Crystal record: NaYH2Cl2 (P4mm)

The starting structure is that of SrHCl (P4/nmm), with Sr replaced by equal parts of Na and Y in one ordered arrangement.

We optimised the atoms and lattice with plane-wave PBEsol in VASP, keeping the symmetry. We then ran G0W0@PBE (ABINIT) and rSCAN (Quantum ESPRESSO) on the result. For comparison we relaxed it with the machine-learned potential PET-MAD-S 1.6.

Computing times, on virtual CPUs of a shared server
Method | k-points | One run
PBEsol (VASP) | 7×7×4 | not given
rSCAN (Quantum ESPRESSO) | 7×7×4 | 3 min on 1 CPU
HSE06@PBE (GPAW) | 4×4×2 | not given
G0W0@PBE (ABINIT) | 3×3×2 | not given
PET-MAD-S 1.6 | n/a | under 1 s on 1 CPU
One run is the wall time to compute the 6-atom cell from scratch, at fixed geometry with those k-points, plus any analysis of its bands, orbitals and charges, which differs between methods.

The G0W0@PBE k-mesh misses a band edge, which was reached by a step of 0.16 eV along the PBEsol bands. In PBEsol, the conduction edge lies off the points of symmetry and was only roughly located, which at times puts the electron mass 10% or more off.

Property | Method and value
Band gap (eV) | PBEsol gives 3.82, G0W0@PBE gives 6.05, rSCAN gives 4.46
Formation energy (eV/atom) | PBEsol gives −1.343, PET-MAD-S 1.6 gives −1.498
Volume per atom (Å³) | PBEsol gives 15.48, PET-MAD-S 1.6 gives 15.88
Mean static permittivity | PBEsol gives 9.4
Bulk modulus (GPa) | PBEsol gives 45, PET-MAD-S 1.6 gives 41
Harmonic-mean electron mass (m_e) | PBEsol gives 0.713, rSCAN gives 0.750
Long-wavelength refractive index | PBEsol gives 2.05
Shear modulus (GPa) | PBEsol gives 29, PET-MAD-S 1.6 gives 29

In PBEsol the gap is indirect; the valence edge is mainly Cl p; the conduction edge is mainly Y d.

At 0 K, PBEsol finds no imaginary vibration at the zone centre.

The crystal is tetragonal (P4mm). Its primitive cell in fractional coordinates:
a, b, c = 3.74, 3.74, 6.64 Å; α, β, γ = 90°, 90°, 90°
H 0.5 0 0.973
H 0 0.5 0.973
Na 0.5 0.5 0.2165
Cl 0.5 0.5 0.6582
Cl 0 0 0.3774
Y 0 0 0.802